Relaxed structures: WP

Films of WP with (100) faces were cut to different thicknesses. Each has the bulk's composition, and bare surfaces. The in-plane lattice was held at the bulk's, and all atoms relaxed.

The (100) surface of WP (Pnma), 5.7 Å film, relaxed in PBEsol (GPAW):
8
Lattice="3.2279 0 0 0 6.2289 0 0 0 17.9173" pbc="T T F"
P 2.421 5.853 6.662
W 2.421 1.973 7.623
W 0.807 4.232 7.628
P 0.807 0.399 8.49
P 2.421 3.513 9.427
W 2.421 1.118 10.29
W 0.807 5.087 10.295
P 0.807 2.739 11.255

The (100) surface of WP (Pnma), 8.5 Å film, relaxed in PBEsol (GPAW):
12
Lattice="3.2279 0 0 0 6.2289 0 0 0 20.7634" pbc="T T F"
P 2.421 5.828 6.674
W 2.421 1.898 7.623
W 0.807 4.224 7.647
P 0.807 0.341 8.514
P 2.421 3.524 9.392
W 2.421 1.17 10.336
W 0.807 5.059 10.428
P 0.807 2.704 11.371
P 2.421 5.887 12.249
W 2.421 2.004 13.116
W 0.807 4.331 13.141
P 0.807 0.401 14.089

The (100) surface of WP (Pnma), 11.4 Å film, relaxed in PBEsol (GPAW):
16
Lattice="3.2279 0 0 0 6.2289 0 0 0 23.6095" pbc="T T F"
P 2.421 5.835 6.681
W 2.421 1.904 7.642
W 0.807 4.23 7.66
P 0.807 0.345 8.528
P 2.421 3.553 9.4
W 2.421 1.212 10.311
W 0.807 5.095 10.445
P 0.807 2.742 11.395
P 2.421 5.856 12.215
W 2.421 1.981 13.165
W 0.807 4.326 13.298
P 0.807 0.438 14.21
P 2.421 3.459 15.082
W 2.421 1.116 15.95
W 0.807 5.019 15.967
P 0.807 2.721 16.929
